Relaxed structures: MgZn2N2

Films of MgZn2N2 with (11-20) faces were cut to different thicknesses. Each has the bulk's composition, and bare surfaces. Indices refer to the conventional cell of the ordered crystal (P-3m1). The in-plane lattice was held at the bulk's, and all atoms relaxed.

MgZn2N2 (P-3m1), relaxed in r2SCAN (our DFT code):
{"group": "P-3m1", "cell": {"a": 3.309, "c": 5.727}, "sites": [["Mg", "1a", 0, 0, 0], ["N", "2d", "1/3", "2/3", 0.7664], ["Zn", "2d", "1/3", "2/3", 0.3478]]}

MgZn2N2 (P-3m1), relaxed in PBEsol (our DFT code):
{"group": "P-3m1", "cell": {"a": 3.306, "c": 5.708}, "sites": [["Mg", "1a", 0, 0, 0], ["N", "2d", "1/3", "2/3", 0.7657], ["Zn", "2d", "1/3", "2/3", 0.3484]]}

MgZn2N2 (P-3m1), relaxed in r2SCAN+D3(BJ) (our DFT code):
{"group": "P-3m1", "cell": {"a": 3.296, "c": 5.683}, "sites": [["Mg", "1a", 0, 0, 0], ["N", "2d", "1/3", "2/3", 0.7671], ["Zn", "2d", "1/3", "2/3", 0.3484]]}

MgZn2N2 (P-3m1), relaxed in WC (SIESTA):
{"group": "P-3m1", "cell": {"a": 3.319, "c": 5.712}, "sites": [["Mg", "1a", 0, 0, 0], ["N", "2d", "1/3", "2/3", 0.7652], ["Zn", "2d", "1/3", "2/3", 0.3505]]}

The (11-20) surface of MgZn2N2 (P-3m1), 5.0 Å film, relaxed in r2SCAN (our DFT code):
15
Lattice="5.7279 0 0 0 5.7316 0 0 0 16.3065" pbc="T T F"
Zn 3.647 0.868 6.516
N 1.529 1.058 6.46
N 4.199 4.674 6.46
Zn 2.081 4.864 6.516
Mg 0 2.866 6.651
Mg 0 0 8.153
Zn 2.001 1.92 8.153
N 4.475 1.883 8.153
N 1.253 3.848 8.153
Zn 3.727 3.812 8.153
Mg 0 2.866 9.655
Zn 3.647 0.868 9.791
N 1.529 1.058 9.847
N 4.199 4.674 9.847
Zn 2.081 4.864 9.791

The (11-20) surface of MgZn2N2 (P-3m1), 5.0 Å film, relaxed in PBEsol (our DFT code):
15
Lattice="5.7083 0 0 0 5.7269 0 0 0 16.3065" pbc="T T F"
Zn 3.641 0.871 6.511
N 1.525 1.052 6.457
N 4.184 4.675 6.457
Zn 2.067 4.856 6.511
Mg 0 2.863 6.64
Mg 0 0 8.153
Zn 2.005 1.911 8.153
N 4.443 1.891 8.153
N 1.266 3.836 8.153
Zn 3.703 3.816 8.153
Mg 0 2.863 9.667
Zn 3.641 0.871 9.796
N 1.525 1.052 9.85
N 4.184 4.675 9.85
Zn 2.067 4.856 9.796

The (11-20) surface of MgZn2N2 (P-3m1), 5.0 Å film, relaxed in r2SCAN+D3(BJ) (our DFT code):
15
Lattice="5.6817 0 0 0 5.7086 0 0 0 16.3065" pbc="T T F"
Zn 3.625 0.864 6.499
N 1.507 1.059 6.455
N 4.175 4.65 6.455
Zn 2.056 4.845 6.499
Mg 0 2.854 6.653
Mg 0 0 8.153
Zn 2.001 1.903 8.153
N 4.426 1.874 8.153
N 1.256 3.834 8.153
Zn 3.681 3.806 8.153
Mg 0 2.854 9.654
Zn 3.625 0.864 9.808
Zn 2.056 4.845 9.808
N 1.507 1.059 9.852
N 4.175 4.65 9.852

The (11-20) surface of MgZn2N2 (P-3m1), 5.0 Å film, relaxed in WC (SIESTA):
15
Lattice="5.7123 0 0 0 5.7491 0 0 0 16.3065" pbc="T T F"
N 1.518 1.058 6.435
N 4.194 4.691 6.435
Zn 3.652 0.885 6.496
Zn 2.061 4.864 6.496
Mg 0 2.875 6.625
Mg 0 0 8.153
Zn 2.017 1.901 8.153
N 4.432 1.906 8.153
N 1.281 3.843 8.153
Zn 3.695 3.849 8.153
Mg 0 2.875 9.682
Zn 3.652 0.885 9.81
Zn 2.061 4.864 9.81
N 1.518 1.058 9.871
N 4.194 4.691 9.871

The (11-20) surface of MgZn2N2 (P-3m1), 6.6 Å film, relaxed in r2SCAN (our DFT code):
20
Lattice="5.7279 0 0 0 5.7316 0 0 0 17.9598" pbc="T T F"
Mg 0 2.866 6.247
N 1.381 1.386 6.392
N 4.346 4.345 6.392
Zn 3.142 1.359 6.784
Zn 2.586 4.373 6.784
Mg 0 0 6.907
N 4.649 1.641 7.851
N 1.078 4.091 7.851
Zn 1.219 2.107 8.378
Zn 4.509 3.625 8.378
Zn 4.509 0.759 9.582
Zn 1.219 4.973 9.582
N 1.078 1.225 10.109
N 4.649 4.507 10.109
Mg 0 2.866 11.052
Zn 2.586 1.507 11.176
Zn 3.142 4.225 11.176
N 4.346 1.48 11.568
N 1.381 4.252 11.568
Mg 0 0 11.713

The (11-20) surface of MgZn2N2 (P-3m1), 6.6 Å film, relaxed in PBEsol (our DFT code):
20
Lattice="5.7083 0 0 0 5.7269 0 0 0 17.9598" pbc="T T F"
Mg 0 2.863 6.229
N 1.378 1.386 6.39
N 4.33 4.341 6.39
Zn 3.131 1.361 6.797
Zn 2.577 4.366 6.797
Mg 0 0 6.921
N 4.635 1.642 7.861
N 1.073 4.085 7.861
Zn 1.208 2.109 8.376
Zn 4.5 3.618 8.376
Zn 4.5 0.755 9.583
Zn 1.208 4.972 9.583
N 1.073 1.221 10.099
N 4.635 4.506 10.099
Mg 0 2.863 11.039
Zn 2.577 1.503 11.162
Zn 3.131 4.224 11.162
N 4.33 1.477 11.57
N 1.378 4.25 11.57
Mg 0 0 11.73

The (11-20) surface of MgZn2N2 (P-3m1), 6.6 Å film, relaxed in r2SCAN+D3(BJ) (our DFT code):
20
Lattice="5.6817 0 0 0 5.7086 0 0 0 17.9598" pbc="T T F"
Mg 0 2.854 6.238
N 1.372 1.376 6.377
N 4.31 4.333 6.377
Zn 3.126 1.347 6.775
Zn 2.556 4.362 6.775
Mg 0 0 6.915
N 4.615 1.636 7.859
N 1.066 4.072 7.859
Zn 1.214 2.094 8.371
Zn 4.467 3.614 8.371
Zn 4.467 0.76 9.588
Zn 1.214 4.949 9.588
N 1.066 1.218 10.1
N 4.615 4.491 10.1
Mg 0 2.854 11.045
Zn 2.556 1.508 11.185
Zn 3.126 4.201 11.185
N 4.31 1.478 11.583
N 1.372 4.23 11.583
Mg 0 0 11.722

The (11-20) surface of MgZn2N2 (P-3m1), 6.6 Å film, relaxed in WC (SIESTA):
20
Lattice="5.7123 0 0 0 5.7491 0 0 0 17.9598" pbc="T T F"
Mg 0 2.875 6.203
N 1.391 1.379 6.364
N 4.321 4.37 6.364
Zn 3.158 1.357 6.777
Zn 2.554 4.392 6.777
Mg 0 0 6.931
N 4.66 1.663 7.861
N 1.053 4.086 7.861
Zn 1.215 2.102 8.365
Zn 4.497 3.648 8.365
Zn 4.497 0.773 9.595
Zn 1.215 4.976 9.595
N 1.053 1.212 10.099
N 4.66 4.538 10.099
Mg 0 2.875 11.029
Zn 2.554 1.517 11.183
Zn 3.158 4.232 11.183
N 4.321 1.496 11.596
N 1.391 4.253 11.596
Mg 0 0 11.757

The (11-20) surface of MgZn2N2 (P-3m1), 8.3 Å film, relaxed in r2SCAN (our DFT code):
25
Lattice="5.7279 0 0 0 5.7316 0 0 0 19.613" pbc="T T F"
Zn 3.565 0.929 6.485
N 1.488 1.005 6.513
N 4.24 4.727 6.513
Zn 2.163 4.803 6.485
Mg 0 2.866 6.702
Mg 0 0 7.829
N 4.408 1.898 8.092
N 1.32 3.833 8.092
Zn 2.031 1.901 8.207
Zn 3.697 3.83 8.207
Zn 3.905 0.867 9.807
N 1.32 1.02 9.807
Mg 0 2.866 9.807
N 4.408 4.712 9.807
Zn 1.823 4.864 9.807
Zn 2.031 1.901 11.406
Zn 3.697 3.83 11.406
N 4.408 1.898 11.521
N 1.32 3.833 11.521
Mg 0 0 11.784
Mg 0 2.866 12.911
Zn 3.565 0.929 13.128
N 1.488 1.005 13.1
N 4.24 4.727 13.1
Zn 2.163 4.803 13.128

The (11-20) surface of MgZn2N2 (P-3m1), 8.3 Å film, relaxed in PBEsol (our DFT code):
25
Lattice="5.7083 0 0 0 5.7269 0 0 0 19.613" pbc="T T F"
Zn 3.563 0.925 6.495
N 1.485 1.005 6.512
N 4.223 4.722 6.512
Zn 2.146 4.802 6.495
Mg 0 2.863 6.692
Mg 0 0 7.865
N 4.387 1.904 8.101
N 1.322 3.823 8.101
Zn 2.025 1.895 8.209
Zn 3.684 3.831 8.209
Zn 3.871 0.877 9.807
N 1.314 1.004 9.807
Mg 0 2.863 9.807
N 4.395 4.723 9.807
Zn 1.837 4.85 9.807
Zn 2.025 1.895 11.404
Zn 3.684 3.831 11.404
N 4.387 1.904 11.512
N 1.322 3.823 11.512
Mg 0 0 11.748
Mg 0 2.863 12.921
Zn 3.563 0.925 13.118
N 1.485 1.005 13.101
N 4.223 4.722 13.101
Zn 2.146 4.802 13.118

The (11-20) surface of MgZn2N2 (P-3m1), 8.3 Å film, relaxed in r2SCAN+D3(BJ) (our DFT code):
25
Lattice="5.6817 0 0 0 5.7086 0 0 0 19.613" pbc="T T F"
Zn 3.547 0.922 6.478
N 1.468 1.007 6.513
N 4.213 4.701 6.513
Zn 2.134 4.786 6.478
Mg 0 2.854 6.706
Mg 0 0 7.863
N 4.366 1.891 8.099
N 1.315 3.818 8.099
Zn 2.024 1.888 8.209
Zn 3.657 3.821 8.209
Zn 3.864 0.869 9.807
N 1.297 1.01 9.807
Mg 0 2.854 9.807
N 4.385 4.698 9.807
Zn 1.818 4.84 9.807
Zn 2.024 1.888 11.404
Zn 3.657 3.821 11.404
N 4.366 1.891 11.514
N 1.315 3.818 11.514
Mg 0 0 11.75
Mg 0 2.854 12.907
Zn 3.547 0.922 13.135
N 1.468 1.007 13.1
N 4.213 4.701 13.1
Zn 2.134 4.786 13.135

The (11-20) surface of MgZn2N2 (P-3m1), 8.3 Å film, relaxed in WC (SIESTA):
25
Lattice="5.7123 0 0 0 5.7491 0 0 0 19.613" pbc="T T F"
Zn 3.588 0.93 6.483
N 1.479 1.014 6.49
N 4.233 4.735 6.49
Zn 2.124 4.819 6.483
Mg 0 2.875 6.667
Mg 0 0 7.924
N 4.385 1.919 8.106
N 1.327 3.83 8.106
Zn 2.03 1.895 8.196
Zn 3.683 3.855 8.196
Zn 3.813 0.901 9.807
N 1.316 0.987 9.807
Mg 0 2.875 9.807
Zn 1.899 4.848 9.807
N 4.396 4.762 9.807
Zn 2.03 1.895 11.417
Zn 3.683 3.855 11.417
N 4.385 1.919 11.507
N 1.327 3.83 11.507
Mg 0 0 11.689
Mg 0 2.875 12.946
Zn 3.588 0.93 13.13
N 1.479 1.014 13.123
N 4.233 4.735 13.123
Zn 2.124 4.819 13.13

The (11-20) surface of MgZn2N2 (P-3m1), 9.9 Å film, relaxed in r2SCAN (our DFT code):
30
Lattice="5.7279 0 0 0 5.7316 0 0 0 21.2663" pbc="T T F"
Mg 0 2.866 6.06
N 1.35 1.376 6.289
N 4.377 4.356 6.289
Zn 3.14 1.373 6.647
Zn 2.588 4.359 6.647
Mg 0 0 6.977
N 4.587 1.62 7.853
N 1.141 4.111 7.853
Zn 1.166 2.091 8.232
Zn 4.562 3.641 8.232
Zn 3.539 1.102 9.51
Zn 2.189 4.63 9.51
N 1.492 1.202 9.916
N 4.236 4.53 9.916
Mg 0 0 10.603
Mg 0 2.866 10.663
N 4.236 1.664 11.351
N 1.492 4.067 11.351
Zn 2.189 1.764 11.757
Zn 3.539 3.967 11.757
Zn 4.562 0.775 13.034
Zn 1.166 4.956 13.034
N 1.141 1.246 13.413
N 4.587 4.486 13.413
Mg 0 2.866 14.29
Zn 2.588 1.493 14.62
Zn 3.14 4.238 14.62
N 4.377 1.49 14.978
N 1.35 4.242 14.978
Mg 0 0 15.206

The (11-20) surface of MgZn2N2 (P-3m1), 9.9 Å film, relaxed in PBEsol (our DFT code):
30
Lattice="5.7083 0 0 0 5.7269 0 0 0 21.2663" pbc="T T F"
Mg 0 2.863 6.055
N 1.35 1.374 6.298
N 4.358 4.353 6.298
Zn 3.133 1.376 6.669
Zn 2.575 4.351 6.669
Mg 0 0 7.001
N 4.578 1.621 7.873
N 1.13 4.106 7.873
Zn 1.161 2.091 8.241
Zn 4.547 3.636 8.241
Zn 3.531 1.091 9.514
Zn 2.177 4.635 9.514
N 1.496 1.19 9.912
N 4.213 4.537 9.912
Mg 0 0 10.615
Mg 0 2.863 10.651
N 4.213 1.674 11.354
N 1.496 4.053 11.354
Zn 2.177 1.772 11.752
Zn 3.531 3.955 11.752
Zn 4.547 0.773 13.025
Zn 1.161 4.954 13.025
N 1.13 1.242 13.394
N 4.578 4.484 13.394
Mg 0 2.863 14.266
Zn 2.575 1.488 14.597
Zn 3.133 4.239 14.597
N 4.358 1.489 14.968
N 1.35 4.238 14.968
Mg 0 0 15.211

The (11-20) surface of MgZn2N2 (P-3m1), 9.9 Å film, relaxed in r2SCAN+D3(BJ) (our DFT code):
30
Lattice="5.6817 0 0 0 5.7086 0 0 0 21.2663" pbc="T T F"
Mg 0 2.854 6.064
N 1.345 1.363 6.283
N 4.336 4.346 6.283
Zn 3.129 1.361 6.649
Zn 2.552 4.347 6.649
Mg 0 0 6.987
N 4.563 1.62 7.865
N 1.119 4.088 7.865
Zn 1.157 2.07 8.232
Zn 4.525 3.638 8.232
Zn 3.519 1.088 9.514
Zn 2.163 4.62 9.514
N 1.48 1.184 9.914
N 4.202 4.524 9.914
Mg 0 0 10.635
Mg 0 2.854 10.631
N 4.202 1.67 11.353
N 1.48 4.039 11.353
Zn 2.163 1.766 11.752
Zn 3.519 3.943 11.752
Zn 4.525 0.784 13.034
Zn 1.157 4.925 13.034
N 1.119 1.234 13.401
N 4.563 4.475 13.401
Mg 0 2.854 14.279
Zn 2.552 1.493 14.617
Zn 3.129 4.216 14.617
N 4.336 1.492 14.983
N 1.345 4.217 14.983
Mg 0 0 15.203

The (11-20) surface of MgZn2N2 (P-3m1), 9.9 Å film, relaxed in WC (SIESTA):
30
Lattice="5.7123 0 0 0 5.7491 0 0 0 21.2663" pbc="T T F"
Mg 0 2.875 6.082
N 1.371 1.346 6.286
N 4.341 4.404 6.286
Zn 3.178 1.354 6.643
Zn 2.535 4.395 6.643
Mg 0 0 7.049
N 4.607 1.663 7.882
N 1.105 4.086 7.882
Zn 1.22 2.079 8.233
Zn 4.492 3.67 8.233
Zn 3.567 1.07 9.523
Zn 2.145 4.679 9.523
N 1.507 1.134 9.905
N 4.206 4.615 9.905
Mg 0 2.875 10.568
Mg 0 0 10.698
N 4.206 1.74 11.361
N 1.507 4.009 11.361
Zn 2.145 1.805 11.743
Zn 3.567 3.944 11.743
Zn 4.492 0.795 13.033
Zn 1.22 4.954 13.033
N 1.105 1.211 13.385
N 4.607 4.538 13.385
Mg 0 2.875 14.217
Zn 2.535 1.521 14.624
Zn 3.178 4.228 14.624
N 4.341 1.529 14.98
N 1.371 4.22 14.98
Mg 0 0 15.184
